Relaxed structures: TiO2

Films of TiO2 with (100) faces were cut to different thicknesses. Each has the bulk's composition, and bare surfaces. The in-plane lattice was held at the bulk's, and all atoms relaxed.

The (100) surface of TiO2 (C2/m), 5.8 Å film, relaxed in LDA:
12
Lattice="3.6981 0 0 0 6.4717 0 0 0 17.4201" pbc="T T F"
O 0 2.624 6.688
O 0 5.86 6.688
Ti 0 0.94 7.534
Ti 0 4.176 7.534
O 1.849 1.126 8.039
O 1.849 4.362 8.039
O 0 0.35 9.381
O 0 3.586 9.381
Ti 1.849 0.536 9.886
Ti 1.849 3.772 9.886
O 1.849 2.088 10.732
O 1.849 5.324 10.732

The (100) surface of TiO2 (C2/m), 17.3 Å film, relaxed in LDA:
36
Lattice="3.6981 0 0 0 6.4717 0 0 0 28.9574" pbc="T T F"
O 0 2.643 6.589
O 0 6.191 7.047
Ti 0 4.271 7.325
O 1.849 4.37 7.681
Ti 0 1.265 7.865
O 1.849 1.546 8.48
O 0 3.498 9.065
Ti 1.849 3.706 9.537
O 0 0.674 9.828
Ti 1.849 0.619 10.335
O 1.849 5.246 10.311
O 1.849 2.529 10.964
O 1.849 0.497 12.246
Ti 1.849 2.453 12.843
O 1.849 4.281 13.087
O 0 2.341 13.254
Ti 1.849 5.888 13.771
O 0 6.149 14.288
O 1.849 1.517 14.67
Ti 0 1.777 15.186
O 1.849 5.325 15.703
O 0 3.385 15.871
Ti 0 5.213 16.115
O 0 0.697 16.711
O 0 5.137 17.993
Ti 0 0.575 18.622
O 0 2.42 18.646
O 1.849 0.52 19.129
Ti 0 3.96 19.42
O 1.849 4.168 19.892
O 0 6.12 20.477
Ti 1.849 6.401 21.093
O 0 3.296 21.276
Ti 1.849 3.395 21.633
O 1.849 1.474 21.91
O 1.849 5.023 22.368
